La2Zn2SiGe (C2221)

This crystal was derived from LaZnSi (I-4m2) by replacing 50% of the Si by Ge in an ordered pattern.

Method
We optimised the atoms and lattice with plane-wave PBEsol in our DFT code, keeping the symmetry. For comparison we relaxed it with the hybrid HSE06 (our DFT code) and the machine-learned potential MACE-MPA-0.

Computing times, on virtual CPUs of a shared AMD EPYC server
Method | k-points | One run
PBEsol (our DFT code) | 6×6×6 | 93 s on 1 CPU
r2SCAN (our DFT code) | 6×6×6 | 1.8 min on 1 CPU
HSE06 (our DFT code) | 6×6×6 | 78 s on 12 CPUs
MACE-MPA-0 | n/a | under 1 s on 1 CPU
One run is the wall time to compute the 12-atom cell from scratch, at fixed geometry with those k-points, plus any analysis of its bands, orbitals and charges, which differs between methods.

HSE06 tends to make a metal's bands too wide and its moments too large, so a GGA is often nearer to measurement. The density of states is a broadened average over interpolated bands, and can be 20% or more from the value at the Fermi level itself.

Structure
data_La2Zn2SiGe
_symmetry_space_group_name_H-M 'C2221'
_symmetry_Int_Tables_number 20
_cell_length_a 6.014
_cell_length_b 14.544
_cell_length_c 6.014
_cell_angle_alpha 90
_cell_angle_beta 90
_cell_angle_gamma 90
loop_
_atom_site_label
_atom_site_fract_x
_atom_site_fract_y
_atom_site_fract_z
Ge1 0 0.667 0.25
Si1 0 0.1661 0.75
Zn1 0.2533 0.4165 0.4957
La1 0.7487 0 0
La2 0 0.2499 0.25

Properties
Property | Method and value
Formation energy (eV/atom) | PBEsol gives −0.662, HSE06 gives −0.712, MACE-MPA-0 gives −0.654
Volume per atom (Å³) | PBEsol gives 21.92, HSE06 gives 22.82, MACE-MPA-0 gives 22.95
Bulk modulus (GPa) | PBEsol gives 80, MACE-MPA-0 gives 68
Density of states within 0.4 eV of E_F (states/eV per atom) | PBEsol gives 0.55, HSE06 gives 0.42
Shear modulus (GPa) | PBEsol gives 57, MACE-MPA-0 gives 48

It has no band gap in PBEsol. It has none in HSE06 either. PBEsol+D3(BJ) in the program GPAW has no result, as it didn't converge within the allowed steps.

Stability
At 0 K, PBEsol finds no imaginary vibration at the zone centre, though r2SCAN in our DFT code finds a vibration that is very soft or unstable.